Relaxed structures: InAlSb2

In strained InAlSb2, one Al atom in 8 was replaced by Si, Ni or Ga. All runs used one cell of 32 atoms, in which the atoms and the lattice normal to the strained plane relaxed.

Si substituting for Al in InAlSb2 (P-4m2), under -2.25% of biaxial strain in the (001) plane, 1 in 8, relaxed in PBEsol (VASP):
{"group": "I-42m", "cell": {"a": 12.366, "c": 13.092}, "sites": [["Al", "2b", 0, 0, 0.5], ["Al", "4c", 0, 0.5, 0], ["Al", "8i", 0.2487, 0.2487, 0.0026], ["In", "16j", 0.0021, 0.2493, 0.2499], ["Sb", "8i", 0.1227, 0.1227, 0.8846], ["Sb", "8i", 0.1264, 0.1264, 0.3844], ["Sb", "16j", 0.1243, 0.3746, 0.6177], ["Si", "2a", 0, 0, 0]]}

Ni substituting for Al in InAlSb2 (P-4m2), under -2.25% of biaxial strain in the (001) plane, 1 in 8, relaxed in PBEsol (VASP):
{"group": "I-42m", "cell": {"a": 12.366, "c": 12.857}, "sites": [["Al", "2b", 0, 0, 0.5], ["Al", "4c", 0, 0.5, 0], ["Al", "8i", 0.2496, 0.2496, 0.4964], ["In", "16j", 0.005, 0.2462, 0.7558], ["Ni", "2a", 0, 0, 0], ["Sb", "8i", 0.1166, 0.1166, 0.8979], ["Sb", "8i", 0.1237, 0.1237, 0.3787], ["Sb", "16j", 0.1256, 0.3736, 0.6177]]}

Ga substituting for Al in InAlSb2 (P-4m2), under -2.25% of biaxial strain in the (001) plane, 1 in 8, relaxed in PBEsol (VASP):
{"group": "I-42m", "cell": {"a": 12.366, "c": 12.985}, "sites": [["Al", "2b", 0, 0, 0.5], ["Al", "4c", 0, 0.5, 0], ["Al", "8i", 0.2497, 0.2497, 0.0003], ["Ga", "2a", 0, 0, 0], ["In", "16j", 0.0001, 0.2497, 0.2497], ["Sb", "8i", 0.1243, 0.1243, 0.8835], ["Sb", "8i", 0.1252, 0.1252, 0.383], ["Sb", "16j", 0.1249, 0.3749, 0.6173]]}
